Monoclinic Ru2PtNiGe4 from first principles

The starting structure is that of NiGe (Pnma), with 1/2 of the Ni replaced by Ru and 1/4 of the Ni replaced by Pt in one ordered arrangement.

We optimised the atoms and lattice with plane-wave PBEsol in VASP, keeping the symmetry. For comparison we relaxed it with the machine-learned potential MACE-MPA-0.

Computing times, on virtual CPUs of a shared server
Method | k-points | One run
PBEsol (VASP) | 5×9×2 | 3 min on 12 CPUs
MACE-MPA-0 | n/a | under 1 s on 1 CPU
One run is the wall time to compute the 16-atom cell from scratch, at fixed geometry with those k-points, plus any analysis of its bands, orbitals and charges, which differs between methods.

The density of states is a broadened average over interpolated bands, and can be 20% or more from the value at the Fermi level itself. The properties listed below are for a state with no moment on Ni. The k-mesh alone can make changes of about 3% in the density of states, so its trend here is hardly resolved.

The crystal is monoclinic, Pm (No. 6), with a = 5.733 Å, b = 3.206 Å, c = 12.737 Å, β = 90.3°. Its sites are Ni 1b (0.993, 1/2, 0.0949), 1a (0.003, 0, 0.9089); Ge 1a (0.704, 0, 0.0363), 1b (0.303, 1/2, 0.4653), 1a (0.184, 0, 0.2142), 1b (0.803, 1/2, 0.2780), 1a (0.696, 0, 0.5251), 1b (0.296, 1/2, 0.9728), 1a (0.188, 0, 0.7197), 1b (0.827, 1/2, 0.7888); Ru 1a (0.502, 0, 0.3475), 1b (0.490, 1/2, 0.1479), 1a (0.005, 0, 0.3942), 1b (0.999, 1/2, 0.6020); Pt 1a (0.504, 0, 0.8520), 1b (0.505, 1/2, 0.6525).

Property | PBEsol | MACE-MPA-0
Formation energy (eV/atom) | −0.347 | −0.320
Volume per atom (Å³) | 14.63 | 15.29
Bulk modulus (GPa) | n/a | 133
Density of states within 0.4 eV of E_F (states/eV per atom) | 0.43 | n/a

It has no band gap in PBEsol.

At 0 K, MACE-MPA-0 finds no imaginary vibration in a supercell of 32 atoms.